Relaxed structures: CaNiGe

In CaNiGe, every Ca atom was replaced by Sr, Y or Ba. Each began in the structure of CaNiGe, and the atoms and the lattice relaxed within its symmetry.

SrNiGe (P4/nmm), relaxed in PBEsol:
{"group": "P4/nmm", "origin": 2, "cell": {"a": 4.202, "c": 7.243}, "sites": [["Ge", "2c", 0.25, 0.25, 0.1602], ["Ni", "2a", 0.25, 0.75, 0], ["Sr", "2c", 0.25, 0.25, 0.684]]}

YNiGe (P4/nmm), relaxed in PBEsol:
{"group": "P4/nmm", "origin": 2, "cell": {"a": 4.097, "c": 6.399}, "sites": [["Ge", "2c", 0.25, 0.25, 0.2046], ["Ni", "2a", 0.25, 0.75, 0], ["Y", "2c", 0.25, 0.25, 0.6886]]}

BaNiGe (P4/nmm), relaxed in PBEsol:
{"group": "P4/nmm", "origin": 2, "cell": {"a": 4.1, "c": 9.497}, "sites": [["Ba", "2c", 0.25, 0.25, 0.7129], ["Ge", "2c", 0.25, 0.25, 0.1208], ["Ni", "2a", 0.25, 0.75, 0]]}

BaNiGe (P4/nmm), held on the lattice of CaNiGe, relaxed in r2SCAN:
{"group": "P4/nmm", "origin": 2, "cell": {"a": 4.167, "c": 6.595}, "sites": [["Ba", "2c", 0.25, 0.25, 0.6436], ["Ge", "2c", 0.25, 0.25, 0.1568], ["Ni", "2a", 0.25, 0.75, 0]]}

BaNiGe (P4/nmm), held on the lattice of CaNiGe, relaxed in PBEsol:
{"group": "P4/nmm", "origin": 2, "cell": {"a": 4.128, "c": 6.573}, "sites": [["Ba", "2c", 0.25, 0.25, 0.6444], ["Ge", "2c", 0.25, 0.25, 0.1606], ["Ni", "2a", 0.25, 0.75, 0]]}
